NbPdSi2 (Pmma)

This crystal was modelled from TiPdSi2 (Pmc21; itself made from TiSi by substitution) by replacing Ti by Nb.

We optimised the atoms and lattice with plane-wave PBEsol, keeping the symmetry. For comparison we relaxed it with the machine-learned potential PET-OMat-S.

Computing times, on virtual CPUs of a shared Intel Xeon (Granite Rapids) server
Method | k-points | One run
PBEsol | 10×8×6 | 2.2 min on 1 CPU
PET-OMat-S | n/a | under 1 s on 1 CPU
One run is the wall time to compute the 8-atom cell from scratch, at fixed geometry with those k-points, plus any analysis of its bands, orbitals and charges, which differs between methods.

The density of states is a broadened average over interpolated bands, and can be 20% or more from the value at the Fermi level itself.

The crystal is orthorhombic (Pmma). Its primitive cell in POSCAR format:
NbPdSi2
1.0
3.6036 0 0
0 4.6364 0
0 0 7.0483
Si Nb Pd
4 2 2
Direct
0 0.4383 0.5
0.5 0.8806 0.5
0.5 0.1194 0
0 0.5617 0
0 0 0.75
0 0 0.25
0.5 0.5 0.25
0.5 0.5 0.75

At 0 K, PET-OMat-S finds it unstable, with imaginary vibration in a supercell of 32 atoms (down to 85i cm⁻¹).

Property | Method and value
Formation energy (eV/atom) | PBEsol gives −0.517, PET-OMat-S gives −0.419
Volume per atom (Å³) | PBEsol gives 14.72, PET-OMat-S gives 15.30
Bulk modulus (GPa) | PET-OMat-S gives 134
Density of states at E_F (states/eV per atom) | PBEsol gives 0.43

It has no band gap in PBEsol.